Relaxed structures: Ir2Co3

Biaxial strain was applied to Ir2Co3 in the (001) plane. Positive strain is tensile. Indices refer to the conventional cell of the ordered crystal (Immm). On the cubic axes of the simpler crystal in which Co and Ir aren't told apart, (001) is of the type {110}. The atoms and the rest of the lattice relaxed, so that the only stress is the imposed one.

Ir2Co3 (Immm), -0.75% biaxial strain in the (001) plane, spin-polarized, relaxed in PBE (VASP):
{"group": "Immm", "cell": {"a": 2.627, "b": 3.621, "c": 13.008}, "sites": [["Co", "2c", 0, 0, 0.5], ["Co", "4i", 0, 0, 0.0919], ["Ir", "4i", 0, 0, 0.3052]]}

Ir2Co3 (Immm), -1.5% biaxial strain in the (001) plane, spin-polarized, relaxed in PBE (VASP):
{"group": "Immm", "cell": {"a": 2.608, "b": 3.594, "c": 13.092}, "sites": [["Co", "2c", 0, 0, 0.5], ["Co", "4i", 0, 0, 0.0915], ["Ir", "4i", 0, 0, 0.3057]]}

Ir2Co3 (Immm), -2.25% biaxial strain in the (001) plane, spin-polarized, relaxed in PBE (VASP):
{"group": "Immm", "cell": {"a": 2.588, "b": 3.567, "c": 13.19}, "sites": [["Co", "2c", 0, 0, 0.5], ["Co", "4i", 0, 0, 0.0909], ["Ir", "4i", 0, 0, 0.3063]]}

Ir2Co3 (Immm), -2.25% biaxial strain in the (001) plane, other dimensions held, spin-polarized, relaxed in PBE (VASP):
{"group": "Immm", "cell": {"a": 2.588, "b": 3.567, "c": 12.934}, "sites": [["Co", "2c", 0, 0, 0.5], ["Co", "4i", 0, 0, 0.0914], ["Ir", "4i", 0, 0, 0.306]]}
